Crystal record: Zn2AuCu (P4/mmm)

Zn2AuCu was built from Pt2AuCu (P4/mmm) by replacing Pt by Zn.

The geometry is from r2SCAN (our DFT code, 500 eV cutoff) under symmetry constraints. Values from PBEsol (our DFT code) follow a separate relaxation.

Computing times, on virtual CPUs of a shared Intel Xeon server
Method | k-points | One run
r2SCAN (our DFT code) | 13×13×5 | 63 s on 1 CPU
PBEsol (our DFT code) | 13×13×5 | 32 s on 1 CPU
OFR2 (VASP) | 13×13×5 | not given
r2SCAN+D3(BJ) (our DFT code) | 13×13×5 | 20 s on 1 CPU
HSE06 (our DFT code) | 11×11×4 | 54 s on 2 CPUs
One run is the wall time to compute the 4-atom cell from scratch, at fixed geometry with those k-points, plus any analysis of its bands, orbitals and charges, which differs between methods.

The cell's proportions changed by 46% as it relaxed. The plasma energy is the unscreened one, from the bands' slopes on the Fermi surface, which was sampled on a fine grid of its own, and not on the k-mesh. It is not the plasmon's energy, which is shifted by transitions between bands. Among metals that have been measured, Drude fits to optical data mostly come within 10% of such values for simple and noble metals. They are up to about 40% lower for transition metals and their compounds, and lower still for strongly correlated ones. The mean over directions is a root mean square. Spin-orbit coupling can matter with Au: in tests on metals with 5d elements, it lowered the plasma energy by 5% typically and 17% at most. The product ρλ of resistivity and mean free path follows from the Fermi surface alone, which was sampled on a fine grid of its own, and not on the k-mesh. It assumes one mean free path λ for all electrons, and gives neither ρ nor λ by itself. The smaller it is, the less resistivity a thin film's or wire's surfaces add. As a guide to real films it is rough: among metals that have been measured, fits to resistivity against thickness match it for some, and are larger for most, at times tenfold. The mean over directions is a harmonic one. Spin-orbit coupling can matter with Au: in tests on W and Pt, it raised ρλ by 10 to 25%.

Property | Method and value
Formation energy (eV/atom) | r2SCAN gives −0.155, PBEsol gives −0.157
Volume per atom (Å³) | r2SCAN gives 14.06, PBEsol gives 13.84
Drude plasma energy (mean over directions), in eV | r2SCAN gives 8.96, PBEsol gives 8.84
Resistivity times mean free path, ρλ (mean over directions), in 10⁻¹⁶ Ω m² | r2SCAN gives 8.44, PBEsol gives 8.31

It has no band gap in r2SCAN. It has none in HSE06 either.

At 0 K, PBEsol finds an imaginary vibration in a supercell of 128 atoms, which may only come from too few k-points.

The crystal is tetragonal (P4/mmm). Its primitive cell in POSCAR format:
Zn2AuCu
1.0
3.102 0 0
0 3.102 0
0 0 5.8425
Cu Zn Au
1 2 1
Direct
0.5 0.5 0
0 0 0.2269
0 0 0.7731
0.5 0.5 0.5